Crystal record: YbZrS2F2 (P4mm)

YbZrS2F2 was modelled from EuZrS2F2 (P4mm; itself made from TbSF by substitution) by replacing Eu by Yb.

Method
The geometry is from PBEsol (VASP, 520 eV cutoff) under symmetry constraints. Values from the machine-learned potential SevenNet-0 follow a separate relaxation.

Computing times, on virtual CPUs of a shared server
Method | k-points | One run
PBEsol (VASP) | 10×10×5 | 70 s on 2 CPUs
SevenNet-0 | n/a | under 1 s on 1 CPU
One run is the wall time to compute the 6-atom cell from scratch, at fixed geometry with those k-points, plus any analysis of its bands, orbitals and charges, which differs between methods.

A machine-learned potential finds that this structure, once disturbed, distorts and gains at least 22 meV per atom. The density of states is a broadened average over interpolated bands, and can be 20% or more from the value at the Fermi level itself. The formation energy's elemental references include the S8 molecule. PBEsol: The 4f electrons are frozen in the core as in Yb2+, so there are no 4f levels or moments; without U the 4f levels lie too near the Fermi level. PBEsol (VASP): With the Yb_2 pseudopotential, volumes can be far from those in all-electron runs with the same functional: YbO's is 5% smaller and YbF2's over 10% smaller, while YbS's is 4% larger.

Structure
data_YbZrS2F2
_symmetry_space_group_name_H-M 'P4mm'
_symmetry_Int_Tables_number 99
_cell_length_a 3.604
_cell_length_b 3.604
_cell_length_c 6.591
_cell_angle_alpha 90
_cell_angle_beta 90
_cell_angle_gamma 90
loop_
_atom_site_label
_atom_site_fract_x
_atom_site_fract_y
_atom_site_fract_z
F1 0 0.5 0.9926
S1 0.5 0.5 0.6416
S2 0 0 0.3843
Zr1 0 0 0.772
Yb1 0.5 0.5 0.217

Stability
At 0 K, SevenNet-0 finds no imaginary vibration in a supercell of 48 atoms.

Properties
Method | Formation energy (eV/atom) | Volume per atom (Å³) | Bulk modulus (GPa) | Density of states at E_F (states/eV per atom)
PBEsol | −2.767 | 14.27 | n/a | 0.07
SevenNet-0 | −2.599 | 15.21 | 109 | n/a

It has no band gap in PBEsol, and the states at the Fermi level are mainly S p and Zr d.